Relaxed structures: Pt5SnP

One point defect at a time was put into Pt5SnP: Sn vacancy; Pt vacancy (12-fold site); Pt vacancy (11-fold site). The perfect cell has 28 atoms. Its lattice was held, and the atoms relaxed.

A neutral Sn vacancy in Pt5SnP (P4/mmm), 28-atom cell, relaxed in r2SCAN:
{"group": "I4/mmm", "cell": {"a": 7.91, "c": 14.219}, "sites": [["P", "8f", 0.25, 0.25, 0.25], ["Pt", "8h", 0.2442, 0.2442, 0.5], ["Pt", "16n", 0, 0.2463, 0.3522], ["Pt", "16n", 0, 0.2503, 0.1486], ["Sn", "2a", 0, 0, 0], ["Sn", "4c", 0, 0.5, 0]]}

A neutral Sn vacancy in Pt5SnP (P4/mmm), 28-atom cell, relaxed in PBEsol:
{"group": "I4/mmm", "cell": {"a": 7.879, "c": 14.132}, "sites": [["P", "8f", 0.25, 0.25, 0.25], ["Pt", "8h", 0.2431, 0.2431, 0.5], ["Pt", "16n", 0, 0.2461, 0.3522], ["Pt", "16n", 0, 0.2503, 0.1483], ["Sn", "2a", 0, 0, 0], ["Sn", "4c", 0, 0.5, 0]]}

A neutral Pt vacancy (12-fold site) in Pt5SnP (P4/mmm), 28-atom cell, relaxed in r2SCAN:
{"group": "I4/mmm", "cell": {"a": 7.91, "c": 14.219}, "sites": [["P", "4d", 0, 0.5, 0.25], ["P", "4e", 0, 0, 0.2443], ["Pt", "2b", 0, 0, 0.5], ["Pt", "4c", 0, 0.5, 0], ["Pt", "16n", 0, 0.2493, 0.1446], ["Pt", "16n", 0, 0.2498, 0.3478], ["Sn", "8h", 0.2434, 0.2434, 0]]}

A neutral Pt vacancy (12-fold site) in Pt5SnP (P4/mmm), 28-atom cell, relaxed in PBEsol:
{"group": "I4/mmm", "cell": {"a": 7.879, "c": 14.132}, "sites": [["P", "4d", 0, 0.5, 0.25], ["P", "4e", 0, 0, 0.2455], ["Pt", "2b", 0, 0, 0.5], ["Pt", "4c", 0, 0.5, 0], ["Pt", "16n", 0, 0.2495, 0.1457], ["Pt", "16n", 0, 0.2497, 0.3488], ["Sn", "8h", 0.2424, 0.2424, 0]]}

A neutral Pt vacancy (11-fold site) in Pt5SnP (P4/mmm), 28-atom cell, relaxed in r2SCAN:
27
Lattice="0 7.9101 0 -7.9101 0 0 3.9551 3.9551 7.1094" pbc="T T T"
Pt -3.955 3.975 0.023
Sn -5.929 5.933 0.006
Sn -1.982 5.933 0.006
Pt -3.955 7.89 0.023
Sn -5.979 1.978 0.069
Sn -1.931 1.978 0.069
Pt -3.955 1.978 2.135
Pt -6.019 3.899 2.135
Pt -1.891 3.899 2.135
Pt -3.955 5.933 2.131
Pt 0 5.933 2.113
Pt -6.019 7.966 2.135
Pt -1.891 7.966 2.135
P -3.955 3.959 3.526
P -3.955 7.906 3.526
P 0 3.951 3.552
P 0 7.914 3.552
Pt 0 9.888 4.898
Pt -1.989 3.947 4.974
Pt 1.989 3.947 4.974
Pt -3.955 5.933 4.952
Pt 0 5.933 5.009
Pt -1.989 7.919 4.974
Pt 1.989 7.919 4.974
Pt -3.955 9.888 4.957
Pt -3.955 3.968 7.1
Pt -3.955 7.897 7.1

A neutral Pt vacancy (11-fold site) in Pt5SnP (P4/mmm), 28-atom cell, relaxed in PBEsol:
27
Lattice="0 7.8785 0 -7.8785 0 0 3.9393 3.9393 7.0658" pbc="T T T"
Pt -3.939 3.943 0.019
Sn -5.898 5.909 0.004
Sn -1.981 5.909 0.004
Pt -3.939 7.875 0.019
Sn -5.967 1.97 0.073
Sn -1.911 1.97 0.073
Pt -3.939 1.97 2.12
Pt -5.984 3.894 2.118
Pt -1.894 3.894 2.118
Pt -3.939 5.909 2.113
Pt 0 5.909 2.108
Pt -5.984 7.924 2.118
Pt -1.894 7.924 2.118
P -3.939 3.943 3.504
P 0 3.924 3.527
P -3.939 7.874 3.504
P 0 7.894 3.527
Pt -1.979 3.935 4.944
Pt 1.979 3.935 4.944
Pt -3.939 5.909 4.931
Pt -1.979 7.883 4.944
Pt 1.979 7.883 4.944
Pt -3.939 9.848 4.924
Pt 0 9.848 4.893
Pt 0 5.909 4.974
Pt -3.939 3.932 7.054
Pt -3.939 7.886 7.054
